Computed properties of K2Li3F5 (I4/mmm)

This crystal was derived from Na2Li3F5 (I4/mmm; itself made from LiF by substitution) by replacing Na by K.

Method
Structure relaxed by PBEsol in the program VASP. Relaxed separately: the machine-learned potential PET-MAD-S 1.6.

Computing times, on virtual CPUs of a shared server
Method | k-points | One run
PBEsol (VASP) | 9×9×9 | 4.8 min on 2 CPUs
PET-MAD-S 1.6 | n/a | under 1 s on 1 CPU
One run is the wall time to compute the 10-atom cell from scratch, at fixed geometry with those k-points, plus any analysis of its bands, orbitals and charges, which differs between methods.

A machine-learned potential finds that this structure, once disturbed, distorts and gains at least 114 meV per atom.

Properties
Band gap (eV): PBEsol gives 6.02
Formation energy (eV/atom): PBEsol gives −2.716, PET-MAD-S 1.6 gives −2.927
Volume per atom (Å³): PBEsol gives 13.34, PET-MAD-S 1.6 gives 13.42
Harmonic-mean electron mass (m_e): PBEsol gives 0.718

In PBEsol the gap is direct; the valence edge is mainly F p; the conduction edge is mainly K s and F s.

Stability
At 0 K, PET-MAD-S 1.6 finds it unstable, with imaginary vibration at the zone centre (down to 232i cm⁻¹).

Structure
Tetragonal, I4/mmm (No. 139), with a = 3.494 Å, c = 21.856 Å
Li 4e (0, 0, 0.0838), 2b (0, 0, 1/2)
F 2a (0, 0, 0), 4e (0, 0, 0.4181), 4e (0, 0, 0.1767)
K 4e (0, 0, 0.3082)

K has 6 F at 2.40 to 2.87 Å; Li has 6 F at 1.79 to 2.47 Å.